Relaxed structures: MgY4AuZn2

In MgY4AuZn2, one Mg atom in 4 was replaced by Mn, Ag or In. All runs used one cell of 32 atoms, in which the atoms and the lattice relaxed.

MgY4AuZn2 (R-3m), relaxed in r2SCAN+rVV10:
{"group": "R-3m", "cell": {"a": 5.104, "c": 25.018}, "sites": [["Au", "3b", 0, 0, 0.5], ["Mg", "3a", 0, 0, 0], ["Y", "6c", 0, 0, 0.1298], ["Y", "6c", 0, 0, 0.3815], ["Zn", "6c", 0, 0, 0.2603]]}

MgY4AuZn2 (R-3m), relaxed in HSE06:
{"group": "R-3m", "cell": {"a": 5.15, "c": 25.185}, "sites": [["Au", "3b", 0, 0, 0.5], ["Mg", "3a", 0, 0, 0], ["Y", "6c", 0, 0, 0.1295], ["Y", "6c", 0, 0, 0.3811], ["Zn", "6c", 0, 0, 0.2596]]}

MgY4AuZn2 (R-3m), relaxed in HSEsol:
{"group": "R-3m", "cell": {"a": 5.097, "c": 24.915}, "sites": [["Au", "3b", 0, 0, 0.5], ["Mg", "3a", 0, 0, 0], ["Y", "6c", 0, 0, 0.1296], ["Y", "6c", 0, 0, 0.3813], ["Zn", "6c", 0, 0, 0.2599]]}

Mn substituting for Mg in MgY4AuZn2 (R-3m), 1 in 4, spin-polarized, relaxed in r2SCAN:
{"group": "R-3m", "cell": {"a": 10.218, "c": 25.11}, "sites": [["Au", "3b", 0, 0, 0.5], ["Au", "9d", 0, 0.5, 0.5], ["Mg", "9e", 0, 0.5, 0], ["Mn", "3a", 0, 0, 0], ["Y", "6c", 0, 0, 0.128], ["Y", "6c", 0, 0, 0.381], ["Y", "18h", 0.0012, 0.5006, 0.8705], ["Y", "18h", 0.004, 0.502, 0.6193], ["Zn", "6c", 0, 0, 0.2606], ["Zn", "18h", 0.0025, 0.5012, 0.2596]]}

Mn substituting for Mg in MgY4AuZn2 (R-3m), 1 in 4, spin-polarized, relaxed in PBEsol:
{"group": "R-3m", "cell": {"a": 10.069, "c": 24.814}, "sites": [["Au", "3b", 0, 0, 0.5], ["Au", "9d", 0, 0.5, 0.5], ["Mg", "9e", 0, 0.5, 0], ["Mn", "3a", 0, 0, 0], ["Y", "6c", 0, 0, 0.126], ["Y", "6c", 0, 0, 0.3801], ["Y", "18h", 0.003, 0.5015, 0.8713], ["Y", "18h", 0.0118, 0.5059, 0.621], ["Zn", "6c", 0, 0, 0.2606], ["Zn", "18h", 0.0057, 0.5028, 0.2577]]}

Mn substituting for Mg in MgY4AuZn2 (R-3m), 1 in 4, spin-polarized, relaxed in r2SCAN+rVV10:
{"group": "R-3m", "cell": {"a": 10.177, "c": 25.008}, "sites": [["Au", "3b", 0, 0, 0.5], ["Au", "9d", 0, 0.5, 0.5], ["Mg", "9e", 0, 0.5, 0], ["Mn", "3a", 0, 0, 0], ["Y", "6c", 0, 0, 0.1281], ["Y", "6c", 0, 0, 0.3809], ["Y", "18h", 0.0012, 0.5006, 0.8705], ["Y", "18h", 0.0041, 0.502, 0.6194], ["Zn", "6c", 0, 0, 0.2603], ["Zn", "18h", 0.0024, 0.5012, 0.2594]]}

Mn substituting for Mg in MgY4AuZn2 (R-3m), 1 in 4, spin-polarized, relaxed in HSE06:
{"group": "R-3m", "cell": {"a": 10.281, "c": 25.185}, "sites": [["Au", "3b", 0, 0, 0.5], ["Au", "9d", 0, 0.5, 0.5], ["Mg", "9e", 0, 0.5, 0], ["Mn", "3a", 0, 0, 0], ["Y", "6c", 0, 0, 0.1284], ["Y", "6c", 0, 0, 0.3808], ["Y", "18h", 0.0006, 0.5003, 0.8707], ["Y", "18h", 0.0021, 0.5011, 0.6194], ["Zn", "6c", 0, 0, 0.2596], ["Zn", "18h", 0.0012, 0.5006, 0.259]]}

Mn substituting for Mg in MgY4AuZn2 (R-3m), 1 in 4, spin-polarized, relaxed in HSEsol:
{"group": "R-3m", "cell": {"a": 10.171, "c": 24.917}, "sites": [["Au", "3b", 0, 0, 0.5], ["Au", "9d", 0, 0.5, 0.5], ["Mg", "9e", 0, 0.5, 0], ["Mn", "3a", 0, 0, 0], ["Y", "6c", 0, 0, 0.1285], ["Y", "6c", 0, 0, 0.3809], ["Y", "18h", 0.0006, 0.5003, 0.8706], ["Y", "18h", 0.0025, 0.5012, 0.6193], ["Zn", "6c", 0, 0, 0.2598], ["Zn", "18h", 0.0012, 0.5006, 0.2592]]}

Ag substituting for Mg in MgY4AuZn2 (R-3m), 1 in 4, relaxed in r2SCAN:
{"group": "R-3m", "cell": {"a": 10.22, "c": 25.071}, "sites": [["Ag", "3a", 0, 0, 0], ["Au", "3b", 0, 0, 0.5], ["Au", "9d", 0, 0.5, 0.5], ["Mg", "9e", 0, 0.5, 0], ["Y", "6c", 0, 0, 0.1274], ["Y", "6c", 0, 0, 0.3802], ["Y", "18h", 0.0027, 0.5013, 0.8706], ["Y", "18h", 0.0067, 0.5033, 0.6199], ["Zn", "6c", 0, 0, 0.2604], ["Zn", "18h", 0.0074, 0.5037, 0.2579]]}

Ag substituting for Mg in MgY4AuZn2 (R-3m), 1 in 4, relaxed in PBEsol:
{"group": "R-3m", "cell": {"a": 10.102, "c": 24.783}, "sites": [["Ag", "3a", 0, 0, 0], ["Au", "3b", 0, 0, 0.5], ["Au", "9d", 0, 0.5, 0.5], ["Mg", "9e", 0, 0.5, 0], ["Y", "6c", 0, 0, 0.127], ["Y", "6c", 0, 0, 0.3798], ["Y", "18h", 0.0024, 0.5012, 0.8711], ["Y", "18h", 0.0061, 0.5031, 0.6204], ["Zn", "6c", 0, 0, 0.26], ["Zn", "18h", 0.0073, 0.5037, 0.2576]]}

Ag substituting for Mg in MgY4AuZn2 (R-3m), 1 in 4, relaxed in r2SCAN+rVV10:
{"group": "R-3m", "cell": {"a": 10.177, "c": 24.96}, "sites": [["Ag", "3a", 0, 0, 0], ["Au", "3b", 0, 0, 0.5], ["Au", "9d", 0, 0.5, 0.5], ["Mg", "9e", 0, 0.5, 0], ["Y", "6c", 0, 0, 0.1273], ["Y", "6c", 0, 0, 0.3801], ["Y", "18h", 0.0027, 0.5013, 0.8706], ["Y", "18h", 0.0067, 0.5033, 0.62], ["Zn", "6c", 0, 0, 0.2602], ["Zn", "18h", 0.0074, 0.5037, 0.2578]]}

Ag substituting for Mg in MgY4AuZn2 (R-3m), 1 in 4, relaxed in HSE06:
{"group": "R-3m", "cell": {"a": 10.271, "c": 25.161}, "sites": [["Ag", "3a", 0, 0, 0], ["Au", "3b", 0, 0, 0.5], ["Au", "9d", 0, 0.5, 0.5], ["Mg", "9e", 0, 0.5, 0], ["Y", "6c", 0, 0, 0.1273], ["Y", "6c", 0, 0, 0.3798], ["Y", "18h", 0.0022, 0.5011, 0.8709], ["Y", "18h", 0.0057, 0.5028, 0.6202], ["Zn", "6c", 0, 0, 0.2594], ["Zn", "18h", 0.0065, 0.5032, 0.2572]]}

Ag substituting for Mg in MgY4AuZn2 (R-3m), 1 in 4, relaxed in HSEsol:
{"group": "R-3m", "cell": {"a": 10.161, "c": 24.884}, "sites": [["Ag", "3a", 0, 0, 0], ["Au", "3b", 0, 0, 0.5], ["Au", "9d", 0, 0.5, 0.5], ["Mg", "9e", 0, 0.5, 0], ["Y", "6c", 0, 0, 0.1272], ["Y", "6c", 0, 0, 0.3799], ["Y", "18h", 0.0024, 0.5012, 0.8708], ["Y", "18h", 0.006, 0.503, 0.6201], ["Zn", "6c", 0, 0, 0.2596], ["Zn", "18h", 0.0068, 0.5034, 0.2574]]}

In substituting for Mg in MgY4AuZn2 (R-3m), 1 in 4, relaxed in r2SCAN:
{"group": "R-3m", "cell": {"a": 10.259, "c": 25.076}, "sites": [["Au", "3b", 0, 0, 0.5], ["Au", "9d", 0, 0.5, 0.5], ["In", "3a", 0, 0, 0], ["Mg", "9e", 0, 0.5, 0], ["Y", "6c", 0, 0, 0.1294], ["Y", "6c", 0, 0, 0.3808], ["Y", "18h", 0.0004, 0.5002, 0.6187], ["Y", "18h", 0.001, 0.5005, 0.8701], ["Zn", "6c", 0, 0, 0.26], ["Zn", "18h", 0.0066, 0.5033, 0.2588]]}

In substituting for Mg in MgY4AuZn2 (R-3m), 1 in 4, relaxed in PBEsol:
{"group": "R-3m", "cell": {"a": 10.134, "c": 24.822}, "sites": [["Au", "3b", 0, 0, 0.5], ["Au", "9d", 0, 0.5, 0.5], ["In", "3a", 0, 0, 0], ["Mg", "9e", 0, 0.5, 0], ["Y", "6c", 0, 0, 0.1289], ["Y", "6c", 0, 0, 0.3803], ["Y", "18h", 0.0003, 0.5001, 0.6193], ["Y", "18h", 0.0009, 0.5005, 0.8707], ["Zn", "6c", 0, 0, 0.2597], ["Zn", "18h", 0.0058, 0.5029, 0.2586]]}

In substituting for Mg in MgY4AuZn2 (R-3m), 1 in 4, relaxed in r2SCAN+rVV10:
{"group": "R-3m", "cell": {"a": 10.216, "c": 24.968}, "sites": [["Au", "3b", 0, 0, 0.5], ["Au", "9d", 0, 0.5, 0.5], ["In", "3a", 0, 0, 0], ["Mg", "9e", 0, 0.5, 0], ["Y", "6c", 0, 0, 0.1294], ["Y", "6c", 0, 0, 0.3807], ["Y", "18h", 0.0004, 0.5002, 0.6188], ["Y", "18h", 0.001, 0.5005, 0.8701], ["Zn", "6c", 0, 0, 0.2598], ["Zn", "18h", 0.0064, 0.5032, 0.2587]]}

In substituting for Mg in MgY4AuZn2 (R-3m), 1 in 4, relaxed in HSE06:
{"group": "R-3m", "cell": {"a": 10.305, "c": 25.146}, "sites": [["Au", "3b", 0, 0, 0.5], ["Au", "9d", 0, 0.5, 0.5], ["In", "3a", 0, 0, 0], ["Mg", "9e", 0, 0.5, 0], ["Y", "6c", 0, 0, 0.1292], ["Y", "6c", 0, 0, 0.3803], ["Y", "18h", 0.0002, 0.5001, 0.3808], ["Y", "18h", 0.0008, 0.5004, 0.8705], ["Zn", "6c", 0, 0, 0.259], ["Zn", "18h", 0.0061, 0.5031, 0.258]]}

In substituting for Mg in MgY4AuZn2 (R-3m), 1 in 4, relaxed in HSEsol:
{"group": "R-3m", "cell": {"a": 10.196, "c": 24.874}, "sites": [["Au", "3b", 0, 0, 0.5], ["Au", "9d", 0, 0.5, 0.5], ["In", "3a", 0, 0, 0], ["Mg", "9e", 0, 0.5, 0], ["Y", "6c", 0, 0, 0.1292], ["Y", "6c", 0, 0, 0.3804], ["Y", "18h", 0.0001, 0.5, 0.3809], ["Y", "18h", 0.0009, 0.5004, 0.8704], ["Zn", "6c", 0, 0, 0.2593], ["Zn", "18h", 0.006, 0.503, 0.2583]]}
